Relaxed structures: SnSe2

One point defect at a time was put into strained SnSe2: Se vacancy (site 1 of 2); H interstitial. The perfect cell has 24 atoms. Its lattice was held, and the atoms relaxed.

A neutral Se vacancy (site 1 of 2) in SnSe2 (P63mc), under -3% of biaxial strain in the (0001) plane, 24-atom cell, relaxed in PBE+D3(BJ) (VASP):
23
Lattice="7.4477 0 0 -3.7238 -6.4499 0 0 0 -12.3331" pbc="T T T"
Sn 3.673 -4.331 -10.85
Sn -0.056 -4.333 -10.825
Sn 1.814 -1.104 -10.778
Sn 5.53 -1.109 -10.825
Se -1.924 -5.372 -9.177
Se 1.82 -5.401 -9.204
Se -0.041 -2.175 -9.184
Se 3.697 -2.208 -9.177
Se 3.718 -0.005 -6.302
Se -3.684 -6.41 -6.227
Se 1.918 -3.213 -6.227
Se -1.49 -3.012 -6.194
Sn -1.843 -5.201 -4.807
Sn 3.886 -2.224 -4.807
Sn 1.856 -5.38 -4.603
Sn 0.265 -1.999 -4.171
Se 3.732 -4.297 -3
Se -0.121 -4.512 -2.933
Se 5.343 -1.076 -2.933
Se 5.541 -3.252 -0.131
Se 1.799 -3.242 -0.136
Se 3.634 -0.053 -0.106
Se 7.403 -0.048 -0.136

A neutral H interstitial in SnSe2 (P63mc), under -3% of biaxial strain in the (0001) plane, 24-atom cell, relaxed in PBE+D3(BJ) (VASP):
25
Lattice="7.4477 0 0 -3.7238 -6.4499 0 0 0 -12.3331" pbc="T T T"
Sn 3.672 -4.566 -11.084
Sn -0.052 -4.37 -10.781
Sn 1.811 -1.152 -10.751
Sn 5.533 -1.152 -10.751
Se -1.978 -5.376 -9.194
Se 1.874 -5.376 -9.194
Se -0.052 -2.215 -9.125
Se 3.672 -2.253 -9.027
H 3.672 -1.009 -8.136
Se 3.672 -6.385 -6.226
Se -0.052 -6.339 -6.229
Se 1.804 -3.177 -6.235
Se 5.54 -3.177 -6.235
Sn -1.939 -5.311 -4.572
Sn 1.835 -5.311 -4.572
Sn -0.052 -2.094 -4.592
Sn 3.672 -2.086 -4.621
Se -0.052 -4.26 -2.953
Se 1.825 -1.021 -2.971
Se 5.519 -1.021 -2.971
Se 3.672 -4.228 -2.942
Se -0.052 -0.252 -0.205
Se 1.792 -3.267 -0.116
Se 5.552 -3.267 -0.116
Se 3.672 -0.1 -0.063
